Relaxed structures: YBr

The amount of La in YBr was varied, by putting it in place of one Y atom in cells of 36, 16 and 8 atoms. In each cell the atoms and the lattice relaxed.

YBr (P-3m1), relaxed in LDA (GPAW):
{"group": "P-3m1", "cell": {"a": 3.647, "c": 9.751}, "sites": [["Br", "2d", "1/3", "2/3", 0.8424], ["Y", "2d", "1/3", "2/3", 0.3543]]}

La substituting for Y in YBr (P-3m1), 5.56% La, relaxed in r2SCAN+D3(BJ) (our DFT code) (doubtful: the cells may differ in a second way, such as a distortion that only some of them made, so their differences needn't come from the stated change):
{"group": "R3m", "cell": {"a": 11.333, "c": 30.024}, "sites": [["Br", "3a", 0, 0, 0.1635], ["Br", "3a", 0, 0, 0.4934], ["Br", "3a", 0, 0, 0.8415], ["Br", "9b", 0.1051, 0.5526, 0.727], ["Br", "9b", 0.1053, 0.5527, 0.0575], ["Br", "9b", 0.1097, 0.2193, 0.7191], ["Br", "18c", 0.0012, 0.3379, 0.4989], ["La", "3a", 0, 0, 0.3203], ["Y", "3a", 0, 0, 0.0012], ["Y", "3a", 0, 0, 0.6536], ["Y", "9b", 0.1016, 0.5508, 0.5676], ["Y", "9b", 0.1094, 0.2188, 0.5591], ["Y", "9b", 0.1105, 0.221, 0.2291], ["Y", "18c", 0.0066, 0.3373, 0.9925]]}

La substituting for Y in YBr (P-3m1), 5.56% La, relaxed in rVV10 (our DFT code):
{"group": "R3m", "cell": {"a": 11.336, "c": 30.023}, "sites": [["Br", "3a", 0, 0, 0.1674], ["Br", "3a", 0, 0, 0.5031], ["Br", "3a", 0, 0, 0.8392], ["Br", "9b", 0.2191, 0.4383, 0.2743], ["Br", "9b", 0.2216, 0.4433, 0.6079], ["Br", "9b", 0.222, 0.111, 0.2748], ["Br", "18c", 0.0004, 0.3312, 0.1694], ["La", "3a", 0, 0, 0.678], ["Y", "3a", 0, 0, 0.0059], ["Y", "3a", 0, 0, 0.3403], ["Y", "9b", 0.2215, 0.1107, 0.4371], ["Y", "9b", 0.2215, 0.1108, 0.7726], ["Y", "9b", 0.2217, 0.4434, 0.7689], ["Y", "18c", 0.0002, 0.3326, 0.3405]]}

La substituting for Y in YBr (P-3m1), 12.5% La, relaxed in r2SCAN+D3(BJ) (our DFT code) (doubtful: the cells may differ in a second way, such as a distortion that only some of them made, so their differences needn't come from the stated change):
{"group": "P3m1", "cell": {"a": 7.575, "c": 10.03}, "sites": [["Br", "1a", 0, 0, 0.1469], ["Br", "1b", "1/3", "2/3", 0.8476], ["Br", "3d", 0.0071, 0.5036, 0.1682], ["Br", "3d", 0.3367, 0.1684, 0.8363], ["La", "1a", 0, 0, 0.6236], ["Y", "1b", "1/3", "2/3", 0.3721], ["Y", "3d", 0.005, 0.5025, 0.6504], ["Y", "3d", 0.3231, 0.1615, 0.3483]]}

La substituting for Y in YBr (P-3m1), 12.5% La, relaxed in rVV10 (our DFT code):
{"group": "P3m1", "cell": {"a": 7.591, "c": 10.023}, "sites": [["Br", "1a", 0, 0, 0.1476], ["Br", "1b", "1/3", "2/3", 0.845], ["Br", "3d", 0.005, 0.5025, 0.1614], ["Br", "3d", 0.3389, 0.1694, 0.8437], ["La", "1a", 0, 0, 0.6304], ["Y", "1b", "1/3", "2/3", 0.3645], ["Y", "3d", 0.3274, 0.1637, 0.35], ["Y", "3d", 0.5005, 0.0009, 0.6491]]}

La substituting for Y in YBr (P-3m1), 25% La, relaxed in r2SCAN+D3(BJ) (our DFT code):
8
Lattice="3.8092 0 0 -1.9046 3.2989 0 0 0 20.1577" pbc="T T T"
Br 1.905 1.1 1.545
Y 0 2.199 3.458
La 1.905 1.1 6.492
Br 0 2.199 8.593
Br 1.905 1.1 11.797
Y 0 2.199 13.697
Y 1.905 1.1 16.567
Br 0 2.199 18.482

La substituting for Y in YBr (P-3m1), 25% La, relaxed in rVV10 (our DFT code):
8
Lattice="3.8185 0 0 -1.9092 3.3069 0 0 0 20.1769" pbc="T T T"
Br 1.909 1.102 1.499
Y 0 2.205 3.452
La 1.909 1.102 6.507
Br 0 2.205 8.648
Br 1.909 1.102 11.768
Y 0 2.205 13.71
Y 1.909 1.102 16.585
Br 0 2.205 18.539

La substituting for Y in YBr (P-3m1), 25% La, relaxed in LDA (GPAW):
8
Lattice="3.6889 0 0 -1.8444 3.1946 0 0 0 19.7264" pbc="T T T"
Br 1.844 1.065 1.465
Y 0 2.13 3.367
La 1.844 1.065 6.368
Br 0 2.13 8.454
Br 1.844 1.065 11.501
Y 0 2.13 13.394
Y 1.844 1.065 16.227
Br 0 2.13 18.13
